Relaxed structures: Hf4ZrC5

The amount of B in Hf4ZrC5 was varied, by putting it in place of one C atom (site 1 of 3) in cells of 30 and 10 atoms. In each cell the atoms and the lattice relaxed.

Hf4ZrC5 (R-3m), relaxed in PBE (VASP):
{"group": "R-3m", "cell": {"a": 3.295, "c": 40.354}, "sites": [["C", "3b", 0, 0, 0.5], ["C", "6c", 0, 0, 0.1003], ["C", "6c", 0, 0, 0.2993], ["Hf", "6c", 0, 0, 0.1999], ["Hf", "6c", 0, 0, 0.4004], ["Zr", "3a", 0, 0, 0]]}

Hf4ZrC5 (R-3m), relaxed in r2SCAN (VASP):
{"group": "R-3m", "cell": {"a": 3.287, "c": 40.262}, "sites": [["C", "3b", 0, 0, 0.5], ["C", "6c", 0, 0, 0.1004], ["C", "6c", 0, 0, 0.2992], ["Hf", "6c", 0, 0, 0.1998], ["Hf", "6c", 0, 0, 0.4005], ["Zr", "3a", 0, 0, 0]]}

B substituting for C (site 1 of 3) in Hf4ZrC5 (R-3m), 6.67% B, relaxed in PBE (VASP):
30
Lattice="-4.951 -2.8585 -0.0005 4.9512 -2.8588 0.0003 1.6514 0.9534 13.4924" pbc="T T T"
Zr -1.65 -2.892 0.025
Zr -4.922 -2.842 0.025
Zr 1.621 -2.842 0.026
C -3.306 -1.908 1.391
C 0.005 -1.908 1.392
C 3.301 -1.9 1.392
Hf 0 -3.812 2.731
Hf -1.65 -0.953 2.723
Hf 1.65 -0.953 2.731
C -1.65 -2.856 4.064
C 1.653 -2.86 4.064
C -0.002 -0.001 4.064
Hf -3.3 -1.906 5.402
Hf 0 -1.905 5.402
Hf 3.302 -1.906 5.402
C 0.001 -3.813 6.742
C -1.648 -0.951 6.742
C 1.649 -0.952 6.742
Hf -1.649 -2.858 8.072
Hf 1.651 -2.858 8.072
Hf 0 0 8.083
C -3.295 -1.903 9.419
C 0.001 -1.911 9.419
C 3.297 -1.903 9.42
Hf 0.001 -3.773 10.75
Hf -1.683 -0.971 10.75
Hf 1.684 -0.972 10.75
C -1.649 -2.858 12.111
C 1.651 -2.858 12.111
B 0.001 0.001 12.124

B substituting for C (site 1 of 3) in Hf4ZrC5 (R-3m), 20% B, relaxed in PBE (VASP):
10
Lattice="1.6521 2.8616 0 -1.6521 2.8616 0 0 -1.9077 13.6767" pbc="T T T"
Zr 0 0 0.128
C 0 3.815 1.457
Hf 0 1.908 2.818
C 0 0 4.136
Hf 0 3.815 5.476
C 0 1.908 6.817
Hf 0 0 8.134
C 0 3.815 9.502
Hf 0 1.908 10.793
B 0 0 12.284

B substituting for C (site 1 of 3) in Hf4ZrC5 (R-3m), 20% B, relaxed in r2SCAN (VASP):
10
Lattice="1.6474 2.8533 0 -1.6474 2.8533 0 0 -1.9022 13.6665" pbc="T T T"
Zr 0 0 0.132
C 0 3.804 1.468
Hf 0 1.902 2.82
C 0 0 4.137
Hf 0 3.804 5.473
C 0 1.902 6.81
Hf 0 0 8.125
C 0 3.804 9.487
Hf 0 1.902 10.777
B 0 0 12.27
